Sr3Ca4La (Im-3m)

Sr3Ca4La was built from Sr (P63/mmc) by replacing 50% of the Sr by Ca in an ordered pattern, then relaxing it anew from the CsCl type structure, then replacing 25% of the Sr by La in an ordered pattern.

Method
Structure relaxed by PBEsol in a DFT program. Relaxed separately: the machine-learned potential PET-OMAD-S and r2SCAN.

Computing times, on virtual CPUs of a shared Intel Xeon (Granite Rapids) server
Method | k-points | One run
PBEsol | 6×6×6 | 14 s on 1 CPU
r2SCAN | 6×6×6 | 29 s on 1 CPU
PET-OMAD-S | n/a | under 1 s on 1 CPU
One run is the wall time to compute the 8-atom cell from scratch, at fixed geometry with those k-points, plus any analysis of its bands, orbitals and charges, which differs between methods.

The density of states is a broadened average over interpolated bands, and can be 20% or more from the value at the Fermi level itself.

Structure
Cubic, Im-3m (No. 229), with a = 8.826 Å
La 2a (0, 0, 0)
Sr 6b (0, 0, 1/2)
Ca 8c (1/4, 1/4, 1/4)

Properties
Property | PBEsol | PET-OMAD-S | r2SCAN
Formation energy (eV/atom) | 0.072 | 0.094 | 0.070
Volume per atom (Å³) | 42.97 | 43.08 | 46.35
Bulk modulus (GPa) | 17 | 16 | 16
Density of states within 0.4 eV of E_F (states/eV per atom) | 1.46 | n/a | 1.44
Shear modulus (GPa) | 10 | 13 | 8

It has no band gap in PBEsol, and the states at the Fermi level are mainly La d, Ca d and Sr d.

Stability
At 0 K, PBEsol finds no imaginary vibration at the zone centre. In PBEsol it is unstable against its elements.